Relaxed structures: Ca2SiO4

Films of Ca2SiO4 with (001) faces were cut to different thicknesses. Each has the bulk's composition, and bare surfaces. Indices refer to the conventional cell of the ordered crystal (C2/c). The in-plane lattice was held at the bulk's, and all atoms relaxed.

Ca2SiO4 (C2/c), relaxed in HSE06:
{"group": "C2/c", "cell": {"a": 5.755, "b": 11.069, "c": 6.582, "beta": 114.32}, "sites": [["Ca", "4e", 0, 0.0942, 0.75], ["Ca", "4e", 0, 0.1992, 0.25], ["O", "8f", 0.0469, 0.2823, 0.5754], ["O", "8f", 0.2364, 0.0476, 0.1386], ["Si", "4e", 0, 0.3752, 0.75]]}

Ca2SiO4 (C2/c), relaxed in PBEsol:
{"group": "C2/c", "cell": {"a": 5.745, "b": 10.977, "c": 6.544, "beta": 114.62}, "sites": [["Ca", "4e", 0, 0.096, 0.75], ["Ca", "4e", 0, 0.1969, 0.25], ["O", "8f", 0.0453, 0.2828, 0.5725], ["O", "8f", 0.2338, 0.0448, 0.1376], ["Si", "4e", 0, 0.3772, 0.75]]}

The (001) surface of Ca2SiO4 (C2/c), 5.9 Å film, relaxed in HSE06:
14
Lattice="5.7552 0 0 -2.8776 5.5354 0 0 0 18.0857" pbc="T T F"
O -0.007 2.925 6.612
O -1.992 4.892 6.932
Ca 2.134 3.312 7.403
Si -0.699 4.1 7.507
Ca -0.374 1.046 7.824
O 0.591 5.031 7.983
O -1.333 3.271 8.811
O 1.48 2.264 9.275
O 5.311 0.504 10.102
Ca 0.521 4.489 10.262
Si 0.846 1.435 10.578
Ca 3.768 2.224 10.682
O 2.139 0.644 11.154
O 0.154 2.611 11.473

The (001) surface of Ca2SiO4 (C2/c), 5.9 Å film, relaxed in PBEsol:
14
Lattice="5.7455 0 0 -2.8727 5.4883 0 0 0 18.0857" pbc="T T F"
O 0.004 2.899 6.61
O -2.002 4.869 6.938
Ca 2.129 3.285 7.407
Si -0.695 4.078 7.51
Ca -0.38 1.049 7.839
O 0.606 5.013 7.985
O -1.326 3.24 8.824
O 1.472 2.249 9.261
O 5.287 0.475 10.1
Ca 0.527 4.439 10.246
Si 0.842 1.41 10.576
Ca 3.764 2.203 10.679
O 2.148 0.62 11.148
O 0.143 2.589 11.476

The (001) surface of Ca2SiO4 (C2/c), 5.9 Å film, relaxed in r2SCAN:
14
Lattice="5.7632 0 0 -2.8816 5.4936 0 0 0 18.0857" pbc="T T F"
O -0.014 2.912 6.607
O -2 4.872 6.935
Ca 2.136 3.274 7.389
Si -0.701 4.086 7.508
Ca -0.391 1.046 7.835
O 0.594 5.017 7.977
O -1.326 3.254 8.82
O 1.473 2.24 9.265
O 5.316 0.477 10.109
Ca 0.538 4.447 10.251
Si 0.849 1.407 10.577
Ca 3.774 2.219 10.697
O 2.147 0.621 11.15
O 0.162 2.581 11.479

The (001) surface of Ca2SiO4 (C2/c), 8.9 Å film, relaxed in HSE06:
21
Lattice="5.7552 0 0 -2.8776 5.5354 0 0 0 21.0601" pbc="T T F"
O 0.09 3.028 6.577
O -1.956 4.977 6.929
Ca 2.16 3.398 7.475
Si -0.687 4.134 7.505
Ca -0.461 1.1 7.673
O 0.552 5.04 8.123
O -1.44 3.137 8.609
O 1.514 2.414 9.428
O 5.349 0.541 9.925
Si 0.83 1.404 10.53
Ca 3.707 2.233 10.53
Ca 0.83 4.51 10.53
O 2.065 0.541 11.135
O 0.145 2.414 11.632
O 3.1 3.137 12.451
O 1.107 5.04 12.937
Ca 2.12 1.1 13.387
Ca -0.501 3.398 13.585
Si 2.346 4.134 13.555
O -2.14 4.977 14.131
O 1.569 3.028 14.483

The (001) surface of Ca2SiO4 (C2/c), 8.9 Å film, relaxed in PBEsol:
21
Lattice="5.7455 0 0 -2.8727 5.4883 0 0 0 21.0601" pbc="T T F"
O 0.109 3.003 6.594
O -1.956 4.954 6.947
Ca 2.166 3.376 7.496
Si -0.674 4.115 7.525
Ca -0.454 1.102 7.699
O 0.575 5.025 8.143
O -1.427 3.114 8.642
O 1.51 2.381 9.416
O 5.328 0.5 9.929
Si 0.828 1.366 10.53
Ca 3.701 2.187 10.53
Ca 0.828 4.446 10.53
O 2.074 0.5 11.131
O 0.146 2.381 11.644
O 3.084 3.114 12.418
O 1.081 5.025 12.917
Ca 2.111 1.102 13.361
Si 2.33 4.115 13.535
Ca -0.509 3.376 13.564
O -2.133 4.954 14.113
O 1.548 3.003 14.466

The (001) surface of Ca2SiO4 (C2/c), 8.9 Å film, relaxed in r2SCAN:
21
Lattice="5.7632 0 0 -2.8816 5.4936 0 0 0 21.0601" pbc="T T F"
O 0.097 3.022 6.588
O -1.949 4.96 6.939
Ca 2.176 3.371 7.482
Si -0.675 4.126 7.521
Ca -0.452 1.102 7.692
O 0.567 5.033 8.134
O -1.42 3.136 8.642
O 1.505 2.363 9.414
O 5.355 0.495 9.931
Si 0.831 1.354 10.53
Ca 3.712 2.187 10.53
Ca 0.831 4.444 10.53
O 2.07 0.495 11.13
O 0.156 2.363 11.646
O 3.082 3.136 12.418
O 1.094 5.033 12.926
Ca 2.114 1.102 13.368
Si 2.337 4.126 13.539
Ca -0.515 3.371 13.578
O -2.153 4.96 14.121
O 1.565 3.022 14.472

The (001) surface of Ca2SiO4 (C2/c), 11.9 Å film, relaxed in HSE06:
28
Lattice="5.7552 0 0 -2.8776 5.5354 0 0 0 24.0345" pbc="T T F"
O 0.092 2.982 6.569
O -1.957 4.929 6.91
Ca 2.164 3.353 7.462
Si -0.685 4.092 7.487
Ca -0.43 1.062 7.691
O 0.553 5.004 8.102
O -1.43 3.111 8.612
O 1.513 2.333 9.401
O 5.344 0.484 9.938
Si 0.814 1.37 10.547
Ca 3.679 2.194 10.518
Ca 0.756 4.483 10.463
O 2.044 0.543 11.208
O 0.085 2.441 11.553
O 3.086 3.095 12.482
O 1.128 4.993 12.826
Ca -0.507 3.342 13.516
Si 2.358 4.166 13.488
Ca 2.416 1.053 13.571
O -2.173 5.051 14.097
O 1.659 3.202 14.634
O -1.154 2.425 15.423
O 2.619 0.531 15.933
Ca -2.153 4.473 16.343
Si 3.857 1.443 16.547
Ca 1.007 2.183 16.573
O 5.128 0.606 17.124
O 3.08 2.553 17.466

The (001) surface of Ca2SiO4 (C2/c), 11.9 Å film, relaxed in PBEsol:
28
Lattice="5.7455 0 0 -2.8727 5.4883 0 0 0 24.0345" pbc="T T F"
O 0.117 2.958 6.598
O -1.952 4.906 6.939
Ca 2.175 3.331 7.497
Si -0.667 4.075 7.518
Ca -0.415 1.065 7.732
O 0.581 4.994 8.13
O -1.408 3.092 8.66
O 1.514 2.302 9.403
O 5.328 0.446 9.956
Ca 3.678 2.15 10.531
Ca 0.753 4.422 10.469
Si 0.816 1.334 10.563
O 2.055 0.507 11.225
O 0.086 2.415 11.573
O 3.08 3.073 12.462
O 1.111 4.981 12.809
Ca -0.512 3.339 13.503
Si 2.351 4.154 13.471
Ca 2.414 1.066 13.565
O -2.161 5.042 14.079
O 1.652 3.186 14.632
O -1.171 2.396 15.375
O 2.586 0.494 15.905
Ca -2.164 4.423 16.303
Si 3.833 1.413 16.517
Ca 0.991 2.157 16.537
O 5.118 0.583 17.096
O 3.049 2.53 17.436

The (001) surface of Ca2SiO4 (C2/c), 11.9 Å film, relaxed in r2SCAN:
28
Lattice="5.7632 0 0 -2.8816 5.4936 0 0 0 24.0345" pbc="T T F"
O 0.106 2.979 6.589
O -1.944 4.914 6.927
Ca 2.187 3.329 7.478
Si -0.667 4.091 7.51
Ca -0.414 1.069 7.72
O 0.575 5.007 8.114
O -1.397 3.121 8.658
O 1.513 2.289 9.398
O 5.356 0.445 9.953
Ca 3.69 2.154 10.53
Ca 0.755 4.424 10.464
Si 0.819 1.328 10.559
O 2.052 0.506 11.22
O 0.097 2.401 11.57
O 3.079 3.092 12.465
O 1.124 4.987 12.815
Ca -0.514 3.339 13.505
Si 2.357 4.166 13.476
Ca 2.421 1.069 13.571
O -2.18 5.049 14.082
O 1.663 3.205 14.637
O -1.19 2.373 15.377
O 2.601 0.487 15.92
Ca -2.173 4.425 16.314
Si 3.843 1.403 16.525
Ca 0.989 2.164 16.557
O 5.12 0.579 17.108
O 3.07 2.514 17.445

The (001) surface of Ca2SiO4 (C2/c), 14.9 Å film, relaxed in HSE06:
35
Lattice="5.7552 0 0 -2.8776 5.5354 0 0 0 27.009" pbc="T T F"
O 0.088 3.008 6.555
O -1.96 4.956 6.899
Ca 2.16 3.378 7.449
Si -0.69 4.117 7.476
Ca -0.445 1.085 7.669
O 0.548 5.027 8.093
O -1.438 3.13 8.593
O 1.515 2.368 9.392
O 5.341 0.516 9.916
Si 0.811 1.397 10.526
Ca 3.68 2.226 10.507
Ca 0.776 4.508 10.468
O 2.038 0.56 11.184
O 0.089 2.458 11.547
O 3.088 3.146 12.46
O 1.125 5.03 12.834
Ca 2.342 1.068 13.504
Ca -0.536 3.366 13.504
Si 2.342 4.179 13.504
O -2.197 5.03 14.175
O 1.595 3.146 14.549
O -1.161 2.458 15.462
O 2.646 0.56 15.825
Si 3.873 1.397 16.483
Ca 1.004 2.226 16.502
Ca -1.847 4.508 16.541
O 5.098 0.516 17.093
O 3.169 2.368 17.617
O 0.366 3.13 18.416
O -1.62 5.027 18.916
Ca 5.129 1.085 19.34
Si -0.382 4.117 19.533
Ca 2.524 3.378 19.56
O 0.889 4.956 20.11
O -1.159 3.008 20.454

The (001) surface of Ca2SiO4 (C2/c), 14.9 Å film, relaxed in PBEsol:
35
Lattice="5.7455 0 0 -2.8727 5.4883 0 0 0 27.009" pbc="T T F"
O 0.113 2.986 6.596
O -1.954 4.933 6.94
Ca 2.171 3.358 7.496
Si -0.671 4.1 7.519
Ca -0.429 1.089 7.72
O 0.576 5.015 8.135
O -1.416 3.111 8.652
O 1.518 2.336 9.406
O 5.327 0.477 9.944
Ca 3.682 2.181 10.532
Ca 0.777 4.446 10.487
Si 0.816 1.36 10.552
O 2.052 0.52 11.208
O 0.096 2.429 11.58
O 3.086 3.122 12.453
O 1.113 5.015 12.832
Ca 2.338 1.077 13.504
Ca -0.535 3.361 13.504
Si 2.338 4.163 13.504
O -2.183 5.015 14.177
O 1.59 3.122 14.556
O -1.165 2.429 15.429
O 2.624 0.52 15.801
Si 3.86 1.36 16.457
Ca 0.994 2.181 16.477
Ca -1.847 4.446 16.522
O 5.095 0.477 17.065
O 3.158 2.336 17.603
O 0.347 3.111 18.357
O -1.646 5.015 18.874
Ca 5.105 1.089 19.289
Ca 2.505 3.358 19.513
Si -0.398 4.1 19.49
O 0.885 4.933 20.069
O -1.183 2.986 20.413

The (001) surface of Ca2SiO4 (C2/c), 14.9 Å film, relaxed in r2SCAN:
35
Lattice="5.7632 0 0 -2.8816 5.4936 0 0 0 27.009" pbc="T T F"
O 0.105 3.003 6.584
O -1.944 4.939 6.925
Ca 2.186 3.352 7.474
Si -0.668 4.112 7.508
Ca -0.426 1.089 7.705
O 0.573 5.025 8.116
O -1.403 3.135 8.647
O 1.519 2.32 9.398
O 5.357 0.474 9.938
Si 0.822 1.351 10.545
Ca 3.697 2.183 10.527
Ca 0.783 4.446 10.479
O 2.051 0.516 11.199
O 0.11 2.412 11.576
O 3.088 3.141 12.452
O 1.128 5.022 12.833
Ca 2.345 1.079 13.504
Ca -0.536 3.362 13.504
Si 2.345 4.174 13.504
O -2.201 5.022 14.176
O 1.603 3.141 14.557
O -1.182 2.412 15.433
O 2.639 0.516 15.81
Si 3.868 1.351 16.464
Ca 0.993 2.183 16.482
Ca -1.856 4.446 16.53
O 5.096 0.474 17.071
O 3.172 2.32 17.611
O 0.331 3.135 18.362
O -1.646 5.025 18.893
Ca 5.117 1.089 19.304
Ca 2.505 3.352 19.535
Si -0.405 4.112 19.501
O 0.871 4.939 20.084
O -1.177 3.003 20.425
